Relaxed structures: WMoS4

One point defect at a time was put into WMoS4: W-on-Mo antisite; W vacancy; S-on-W antisite. The perfect cell has 24 atoms. Its lattice was held, and the atoms relaxed.

A neutral W vacancy in WMoS4 (R3m), 24-atom cell, relaxed in PBE+D3(BJ) (GPAW):
{"group": "R3m", "cell": {"a": 6.308, "c": 36.054}, "sites": [["Mo", "3a", 0, 0, 0.0001], ["Mo", "9b", 0.0001, 0.5001, 0.9999], ["S", "3a", 0, 0, 0.2898], ["S", "3a", 0, 0, 0.3766], ["S", "3a", 0, 0, 0.7916], ["S", "3a", 0, 0, 0.876], ["S", "9b", 0.0001, 0.5001, 0.3767], ["S", "9b", 0.0027, 0.5014, 0.79], ["S", "9b", 0.1668, 0.3337, 0.6233], ["S", "9b", 0.1674, 0.3348, 0.2102], ["W", "9b", 0.1739, 0.3478, 0.8338]]}

A neutral S-on-W antisite in WMoS4 (R3m), 24-atom cell, spin-polarized, relaxed in PBE+D3(BJ) (GPAW):
{"group": "R3m", "cell": {"a": 6.308, "c": 36.054}, "sites": [["Mo", "3a", 0, 0, 0.9994], ["Mo", "9b", 0.0006, 0.5003, 0.9993], ["S", "3a", 0, 0, 0.2888], ["S", "3a", 0, 0, 0.3761], ["S", "3a", 0, 0, 0.4833], ["S", "3a", 0, 0, 0.7945], ["S", "3a", 0, 0, 0.88], ["S", "9b", 0.001, 0.5005, 0.376], ["S", "9b", 0.0181, 0.509, 0.7902], ["S", "9b", 0.1667, 0.3334, 0.6227], ["S", "9b", 0.1703, 0.3407, 0.2121], ["W", "9b", 0.1701, 0.3403, 0.8377]]}
